Computed properties of LiScSe2 (P3m1)

LiScSe2 was built from AgAlSe2 (P3m1) by replacing Al by Sc, then replacing Ag by Cu, then replacing Cu by Li.

The geometry is from PBEsol (VASP, 520 eV cutoff) under symmetry constraints. Values from the hybrid HSE06 (VASP), the machine-learned potential PET-OMat-S and r2SCAN (GPAW) follow a separate relaxation.

Computing times, on virtual CPUs of a shared Intel Xeon server
Method | k-points | One run
PBEsol (VASP) | 9×9×5 | not given
r2SCAN (GPAW) | 9×9×5 | 2.1 min on 2 CPUs
TASK (VASP) | 9×9×5 | not given
HSEsol (VASP) | 5×5×3 | not given
HSE06 (VASP) | 5×5×3 | not given
RPA@r2SCAN (VASP) | n/a | not given
PET-OMat-S | n/a | under 1 s on 1 CPU
One run is the wall time to compute the 4-atom cell from scratch, at fixed geometry with those k-points, plus any analysis of its bands, orbitals and charges, which differs between methods. Semilocal runs correct the energies, forces and stresses of HSEsol (VASP) and HSE06 (VASP) for a coarse k-mesh, and a single run's time leaves them out. The RPA's time for a cell covers about twenty starts of its program, on the primitive cell and several k-meshes, which count as one run.

The HSE06 k-mesh is coarse, which can put its gap about 0.05 eV off.

data_LiScSe2
_symmetry_space_group_name_H-M 'P3m1'
_symmetry_Int_Tables_number 156
_cell_length_a 3.855
_cell_length_b 3.855
_cell_length_c 6.8
_cell_angle_alpha 90
_cell_angle_beta 90
_cell_angle_gamma 120
loop_
_atom_site_label
_atom_site_fract_x
_atom_site_fract_y
_atom_site_fract_z
Sc1 0.3333 0.6667 0.4501
Se1 0 0 0.6606
Se2 0.6667 0.3333 0.2129
Li1 0 0 0.0279

Li has 4 Se at 2.50 to 2.56 Å; Sc has 6 Se at 2.65 to 2.75 Å.

Property | PBEsol | HSE06 | PET-OMat-S | r2SCAN
Band gap (eV) | 1.27 | 2.39 | n/a | 1.82
Formation energy (eV/atom) | −1.571 | −1.791 | −1.570 | −1.810
Volume per atom (Å³) | 21.88 | 22.41 | 22.78 | 22.58
Mean static permittivity | 15.6 | n/a | n/a | n/a
Bulk modulus (GPa) | n/a | n/a | 42 | 46
Harmonic-mean electron mass (m_e) | 0.810 | 0.824 | n/a | 0.937
Harmonic-mean hole mass (m_e) | 0.37 | 0.40 | n/a | 0.42
Long-wavelength refractive index | 2.69 | n/a | n/a | n/a
Shear modulus (GPa) | n/a | n/a | 11 | 14

In PBEsol the gap is indirect; the valence edge is mainly Se p; the conduction edge is mainly Sc d.

At 0 K, PBEsol finds almost no stiffness against one strain, though r2SCAN finds no imaginary vibration at the zone centre. The RPA's numerical error is about 5 meV per atom in a crystal with a clear gap and 15 in one without, or at times three times that, so it doesn't resolve smaller differences. In RPA@r2SCAN (VASP), at the PBEsol geometry and so with some strain energy, this crystal's formation energy from the elements is −1.778 eV/atom.